Hexagonal MnCo3 from first principles

This crystal was modelled from MnFe3 (P-6m2) by replacing Fe by Co.

Structure relaxed by PBEsol in the program VASP. Relaxed separately: the machine-learned potential SevenNet-0 and r2SCAN (GPAW).

Computing times, on virtual CPUs of a shared server
Method | k-points | One run
PBEsol (VASP) | 16×16×5 | not given
r2SCAN (GPAW) | 16×16×5 | 3 min on 8 CPUs
SevenNet-0 | n/a | under 1 s on 1 CPU
One run is the wall time to compute the 4-atom cell from scratch, at fixed geometry with those k-points, plus any analysis of its bands, orbitals and charges, which differs between methods.

The density of states is a broadened average over interpolated bands, and can be 20% or more from the value at the Fermi level itself. The formation energy's elemental references include antiferromagnetic fcc Mn. The Fermi velocity is from interpolated bands, which at times puts it 10 to 20% too low. Bulk MnCo3 was computed with parallel spins. At its relaxed geometry under PBEsol, the lower of two antiparallel starts ends within 15 meV per magnetic atom, so the true order is left open.

The crystal is hexagonal (P-6m2). Its primitive cell in extended XYZ format, in Å:
4
Lattice="2.446 0 0 -1.223 2.1183 0 0 0 7.8097" pbc="T T T"
Mn 1.223 0.706 0
Co 1.223 0.706 3.905
Co 0 1.412 1.928
Co 0 1.412 5.882

At 0 K, PBEsol finds no imaginary vibration at the zone centre.

Property | Method and value
Formation energy (eV/atom) | SevenNet-0 gives 0.032
Spin moment per atom (μB) | r2SCAN gives 2.20
Volume per atom (Å³) | SevenNet-0 gives 10.35
Bulk modulus (GPa) | SevenNet-0 gives 209
Density of states at E_F (states/eV per atom) | r2SCAN gives 0.86
Mean Fermi velocity (10⁵ m/s) | r2SCAN gives 2.7

Local-orbital LDA in the program SIESTA disagrees on the spin moment per atom, giving 0.41 μB. The force field MEAM disagrees on the volume per atom, giving 11.26 Å³.

A sample of this composition has been made, with a cell that fits Im-3m (quoted by Kunimatsu et al., 2020).